Fe3Pt12Al (P4/mmm)

Fe3Pt12Al was built from Cr3Pt12Al (P4/mmm) by replacing Cr by Fe.

PBEsol: plane-wave DFT (our DFT code), gave the structure
HSE06: hybrid DFT (our DFT code), at the PBEsol geometry
PET-OMat-S: machine-learned potential, relaxed for itself

Computing times, on virtual CPUs of a shared AMD EPYC server
Method | k-points | One run
PBEsol (our DFT code) | 8×8×2 | 1.9 min on 1 CPU
OFR2 (VASP) | 8×8×2 | not given
r2SCAN (VASP) | 8×8×2 | not given
HSE06 (our DFT code) | 8×8×2 | 79 s on 16 CPUs
HISS (our DFT code) | 8×8×2 | 74 s on 16 CPUs
PET-OMat-S | n/a | under 1 s on 1 CPU
PBEsol+DMFT (w2dynamics) | 10×10×2 | not given
One run is the wall time to compute the 16-atom cell from scratch, at fixed geometry with those k-points, plus any analysis of its bands, orbitals and charges, which differs between methods. DMFT's k-points and times are for primitive cells, which can have fewer atoms, and one run covers its bands and all the iterations of its loop.

HSE06 tends to make a metal's bands too wide and its moments too large, so a GGA is often nearer to measurement. The density of states is a broadened average over interpolated bands, and can be 20% or more from the value at the Fermi level itself. Bulk Fe3Pt12Al was computed with parallel spins. At its relaxed geometry under PBEsol, the lower of two antiparallel starts ends about 40 meV per magnetic atom lower, so the moment, gap and stability given are not the ground state's.

The crystal is tetragonal (P4/mmm). Its primitive cell in extended XYZ format, in Å:
16
Lattice="3.8654 0 0 0 3.8654 0 0 0 15.4344" pbc="T T T"
Al 0 0 7.717
Fe 0 0 0
Fe 0 0 3.862
Fe 0 0 11.573
Pt 1.933 1.933 0
Pt 1.933 1.933 7.717
Pt 1.933 1.933 3.847
Pt 1.933 1.933 11.587
Pt 0 1.933 1.923
Pt 0 1.933 13.511
Pt 1.933 0 1.923
Pt 1.933 0 13.511
Pt 0 1.933 5.768
Pt 0 1.933 9.666
Pt 1.933 0 5.768
Pt 1.933 0 9.666

At 0 K, PET-OMat-S finds no imaginary vibration in a supercell of 64 atoms.

Property | PBEsol | HSE06 | PET-OMat-S
Formation energy (eV/atom) | −0.305 | n/a | −0.330
Spin moment per atom (μB) | 0.81 | 1.03 | n/a
Volume per atom (Å³) | 14.41 | n/a | 14.93
Bulk modulus (GPa) | n/a | n/a | 207
Density of states within 0.4 eV of E_F (states/eV per atom) | 0.98 | 0.36 | n/a

It has no band gap in PBEsol, and the states at the Fermi level are mainly Pt d and Fe d. It has none in HSE06 or HISS either. Dynamical mean-field theory (PBEsol+DMFT in w2dynamics; U = 6.6 eV and J = 0.82 eV on Fe d) describes the paramagnet at 600 K. Such results depend on U and J. The paramagnet is a bad metal, in which d electrons of Fe scatter too strongly to form quasiparticles, so it has no mass enhancement. It has unscreened d moments of up to 2.9 μB.